Relaxed structures: Cd2ZnSSe2

One point defect at a time was put into Cd2ZnSSe2: S vacancy (next to 1 Cd and 3 Zn); Cd-on-Zn antisite (next to 1 S and 3 Se); Cd vacancy (site 2 of 4). The perfect cell has 36 atoms. Its lattice was held, and the atoms relaxed.

Cd2ZnSSe2 (P3m1), relaxed in r2SCAN:
{"group": "P3m1", "cell": {"a": 4.149, "c": 20.619}, "sites": [["Cd", "1b", "1/3", "2/3", 0.0019], ["Cd", "1c", "2/3", "1/3", 0.1805], ["Cd", "1c", "2/3", "1/3", 0.5005], ["Cd", "1c", "2/3", "1/3", 0.8233], ["S", "1b", "1/3", "2/3", 0.4587], ["S", "1c", "2/3", "1/3", 0.624], ["Se", "1b", "1/3", "2/3", 0.1297], ["Se", "1b", "1/3", "2/3", 0.7731], ["Se", "1c", "2/3", "1/3", 0.3088], ["Se", "1c", "2/3", "1/3", 0.9512], ["Zn", "1b", "1/3", "2/3", 0.3457], ["Zn", "1b", "1/3", "2/3", 0.6544]]}

Cd2ZnSSe2 (P3m1), relaxed in PBEsol:
{"group": "P3m1", "cell": {"a": 4.116, "c": 20.452}, "sites": [["Cd", "1b", "1/3", "2/3", 0.9981], ["Cd", "1c", "2/3", "1/3", 0.1765], ["Cd", "1c", "2/3", "1/3", 0.4995], ["Cd", "1c", "2/3", "1/3", 0.8195], ["S", "1b", "1/3", "2/3", 0.541], ["S", "1c", "2/3", "1/3", 0.376], ["Se", "1b", "1/3", "2/3", 0.2268], ["Se", "1b", "1/3", "2/3", 0.8704], ["Se", "1c", "2/3", "1/3", 0.0488], ["Se", "1c", "2/3", "1/3", 0.6913], ["Zn", "1b", "1/3", "2/3", 0.3461], ["Zn", "1b", "1/3", "2/3", 0.6544]]}

A neutral S vacancy (next to 1 Cd and 3 Zn) in Cd2ZnSSe2 (P3m1), 36-atom cell, relaxed in r2SCAN:
35
Lattice="6.2229 3.5928 0 0 -7.1856 0 0 0 -20.6188" pbc="T T T"
Cd 2.074 -1.122 -20.524
Se 6.212 -1.27 -17.987
Se 4.16 2.323 -17.987
Se 2.074 -1.294 -17.906
Cd 4.176 -2.494 -16.851
Cd 2.074 1.138 -16.918
Cd 6.196 1.099 -16.851
Se 2.074 1.008 -14.284
Se 4.178 -2.597 -14.203
Se 6.194 0.996 -14.203
Zn 2.074 -1.384 -13.501
Zn 0.059 -5.006 -13.389
Zn 4.09 2.179 -13.389
S 2.074 -1.393 -11.199
S 0.15 -5.063 -11.051
S 3.999 2.123 -11.051
Cd 4.183 -2.593 -10.474
Cd 6.189 1 -10.474
Cd 2.074 0.791 -9.675
S 4.18 -2.263 -7.862
S 6.191 1.329 -7.862
Zn 2.074 -0.752 -7.536
Zn 4.777 -4.286 -6.982
Zn 5.594 -0.693 -6.982
Se 2.074 -1.012 -4.954
Se 4.156 -4.601 -4.687
Se 6.215 -1.008 -4.687
Cd 2.074 -5.925 -3.713
Cd 0.078 -2.164 -3.677
Cd 4.071 -2.164 -3.677
Se 2.074 -5.937 -1.074
Se 0.027 -2.308 -1.048
Se 4.122 -2.308 -1.048
Cd 0 -4.722 -0.007
Cd 4.149 -4.722 -0.007

A neutral S vacancy (next to 1 Cd and 3 Zn) in Cd2ZnSSe2 (P3m1), 36-atom cell, relaxed in PBEsol:
35
Lattice="6.1733 3.5642 0 0 -7.1284 0 0 0 -20.4518" pbc="T T T"
Cd 2.058 -1.114 -20.35
Se 2.058 -1.281 -17.755
Se 6.162 -1.256 -17.843
Se 4.127 2.309 -17.843
Cd 2.058 1.134 -16.783
Cd 4.144 -2.471 -16.715
Cd 6.145 1.093 -16.715
Se 2.058 1.004 -14.17
Se 4.146 -2.573 -14.089
Se 6.143 0.992 -14.089
Zn 2.058 -1.372 -13.4
Zn 0.056 -4.962 -13.281
Zn 4.059 2.167 -13.281
S 2.058 -1.381 -11.105
S 0.152 -5.022 -10.952
S 3.964 2.106 -10.952
Cd 4.151 -2.571 -10.384
Cd 6.138 0.993 -10.384
Cd 2.058 0.786 -9.613
S 4.129 -2.241 -7.803
S 6.16 1.323 -7.803
Zn 2.058 -0.766 -7.492
Zn 4.734 -4.256 -6.928
Zn 5.555 -0.692 -6.928
Se 2.058 -1.013 -4.924
Se 4.121 -4.566 -4.639
Se 6.168 -1.002 -4.639
Cd 2.058 -5.892 -3.682
Cd 0.078 -2.145 -3.644
Cd 4.037 -2.145 -3.644
Se 2.058 -5.894 -1.063
Se 0.029 -2.288 -1.036
Se 4.086 -2.288 -1.036
Cd 0 -4.685 -0.01
Cd 4.115 -4.685 -0.01

A neutral Cd-on-Zn antisite (next to 1 S and 3 Se) in Cd2ZnSSe2 (P3m1), 36-atom cell, relaxed in r2SCAN:
{"group": "P31m", "cell": {"a": 7.186, "c": 20.619}, "sites": [["Cd", "1a", 0, 0, 0.6569], ["Cd", "1a", 0, 0, 0.9952], ["Cd", "2b", "1/3", "2/3", 0.0013], ["Cd", "3c", 0, 0.6607, 0.8217], ["Cd", "3c", 0, 0.6634, 0.4975], ["Cd", "3c", 0, 0.6685, 0.1767], ["S", "1a", 0, 0, 0.5341], ["S", "2b", "1/3", "2/3", 0.5407], ["S", "3c", 0, 0.6649, 0.3743], ["Se", "1a", 0, 0, 0.2274], ["Se", "1a", 0, 0, 0.8678], ["Se", "2b", "1/3", "2/3", 0.2255], ["Se", "2b", "1/3", "2/3", 0.8737], ["Se", "3c", 0, 0.6456, 0.694], ["Se", "3c", 0, 0.6707, 0.0492], ["Zn", "1a", 0, 0, 0.3459], ["Zn", "2b", "1/3", "2/3", 0.3441], ["Zn", "2b", "1/3", "2/3", 0.6534]]}

A neutral Cd-on-Zn antisite (next to 1 S and 3 Se) in Cd2ZnSSe2 (P3m1), 36-atom cell, relaxed in PBEsol:
{"group": "P31m", "cell": {"a": 7.128, "c": 20.452}, "sites": [["Cd", "1a", 0, 0, 0.6568], ["Cd", "1a", 0, 0, 0.9951], ["Cd", "2b", "1/3", "2/3", 0.0013], ["Cd", "3c", 0, 0.6607, 0.8217], ["Cd", "3c", 0, 0.6634, 0.4975], ["Cd", "3c", 0, 0.6685, 0.1765], ["S", "1a", 0, 0, 0.534], ["S", "2b", "1/3", "2/3", 0.5404], ["S", "3c", 0, 0.665, 0.3743], ["Se", "1a", 0, 0, 0.2274], ["Se", "1a", 0, 0, 0.8678], ["Se", "2b", "1/3", "2/3", 0.2255], ["Se", "2b", "1/3", "2/3", 0.8738], ["Se", "3c", 0, 0.6462, 0.694], ["Se", "3c", 0, 0.6708, 0.0491], ["Zn", "1a", 0, 0, 0.3465], ["Zn", "2b", "1/3", "2/3", 0.3445], ["Zn", "2b", "1/3", "2/3", 0.6534]]}

A neutral Cd vacancy (site 2 of 4) in Cd2ZnSSe2 (P3m1), 36-atom cell, relaxed in r2SCAN:
{"group": "P31m", "cell": {"a": 7.186, "c": 20.619}, "sites": [["Cd", "1a", 0, 0, 0.178], ["Cd", "1a", 0, 0, 0.817], ["Cd", "2b", "1/3", "2/3", 0.179], ["Cd", "2b", "1/3", "2/3", 0.504], ["Cd", "2b", "1/3", "2/3", 0.8165], ["Cd", "3c", 0, 0.3339, 0.9976], ["S", "1a", 0, 0, 0.3771], ["S", "2b", "1/3", "2/3", 0.3775], ["S", "3c", 0, 0.3224, 0.5375], ["Se", "1a", 0, 0, 0.0493], ["Se", "1a", 0, 0, 0.6897], ["Se", "2b", "1/3", "2/3", 0.0501], ["Se", "2b", "1/3", "2/3", 0.6889], ["Se", "3c", 0, 0.3326, 0.2292], ["Se", "3c", 0, 0.3338, 0.8698], ["Zn", "3c", 0, 0.3263, 0.3522], ["Zn", "3c", 0, 0.3318, 0.6478]]}

A neutral Cd vacancy (site 2 of 4) in Cd2ZnSSe2 (P3m1), 36-atom cell, relaxed in PBEsol:
{"group": "P31m", "cell": {"a": 7.128, "c": 20.452}, "sites": [["Cd", "1a", 0, 0, 0.178], ["Cd", "1a", 0, 0, 0.8167], ["Cd", "2b", "1/3", "2/3", 0.1791], ["Cd", "2b", "1/3", "2/3", 0.5045], ["Cd", "2b", "1/3", "2/3", 0.8162], ["Cd", "3c", 0, 0.334, 0.9975], ["S", "1a", 0, 0, 0.3785], ["S", "2b", "1/3", "2/3", 0.3778], ["S", "3c", 0, 0.3199, 0.5366], ["Se", "1a", 0, 0, 0.0493], ["Se", "1a", 0, 0, 0.6894], ["Se", "2b", "1/3", "2/3", 0.0502], ["Se", "2b", "1/3", "2/3", 0.6886], ["Se", "3c", 0, 0.3324, 0.2295], ["Se", "3c", 0, 0.3338, 0.8697], ["Zn", "3c", 0, 0.326, 0.3529], ["Zn", "3c", 0, 0.3321, 0.6473]]}
